Relaxed structures: Ru2CoNiSi8

In Ru2CoNiSi8, every Co atom was replaced by Pd or Ir. Each began in the structure of Ru2CoNiSi8, and the atoms and the lattice relaxed within its symmetry.

Ru2CoNiSi8 (P2/m), unstable to distortion according to a learned potential, relaxed in r2SCAN (VASP):
{"group": "P2/m", "cell": {"a": 6.545, "b": 3.801, "c": 6.977, "beta": 108.03}, "sites": [["Co", "1e", 0.5, 0.5, 0], ["Ni", "1a", 0, 0, 0], ["Ru", "1f", 0, 0.5, 0.5], ["Ru", "1g", 0.5, 0, 0.5], ["Si", "2m", 0.1147, 0, 0.3441], ["Si", "2m", 0.3786, 0, 0.1244], ["Si", "2n", 0.1282, 0.5, 0.875], ["Si", "2n", 0.3878, 0.5, 0.6591]]}

Ru2CoNiSi8 (P2/m), unstable to distortion according to a learned potential, relaxed in PBEsol (VASP):
{"group": "P2/m", "cell": {"a": 6.566, "b": 3.802, "c": 6.952, "beta": 108.29}, "sites": [["Co", "1e", 0.5, 0.5, 0], ["Ni", "1a", 0, 0, 0], ["Ru", "1f", 0, 0.5, 0.5], ["Ru", "1g", 0.5, 0, 0.5], ["Si", "2m", 0.1161, 0, 0.347], ["Si", "2m", 0.3784, 0, 0.1234], ["Si", "2n", 0.1286, 0.5, 0.8761], ["Si", "2n", 0.3865, 0.5, 0.6563]]}

Ru2PdNiSi8 (P2/m), unstable to distortion according to a learned potential, relaxed in PBEsol (VASP):
{"group": "P2/m", "cell": {"a": 6.93, "b": 3.876, "c": 6.978, "beta": 110.86}, "sites": [["Ni", "1a", 0, 0, 0], ["Pd", "1f", 0, 0.5, 0.5], ["Ru", "1e", 0.5, 0.5, 0], ["Ru", "1g", 0.5, 0, 0.5], ["Si", "2m", 0.1274, 0, 0.3568], ["Si", "2m", 0.366, 0, 0.1249], ["Si", "2n", 0.1234, 0.5, 0.8853], ["Si", "2n", 0.383, 0.5, 0.6315]]}

Ru2IrNiSi8 (P2/m), relaxed in PBEsol (VASP):
{"group": "P2/m", "cell": {"a": 6.811, "b": 3.921, "c": 6.897, "beta": 109.32}, "sites": [["Ir", "1e", 0.5, 0.5, 0], ["Ni", "1a", 0, 0, 0], ["Ru", "1f", 0, 0.5, 0.5], ["Ru", "1g", 0.5, 0, 0.5], ["Si", "2m", 0.1201, 0, 0.3608], ["Si", "2m", 0.3622, 0, 0.1264], ["Si", "2n", 0.1153, 0.5, 0.8769], ["Si", "2n", 0.3746, 0.5, 0.6247]]}
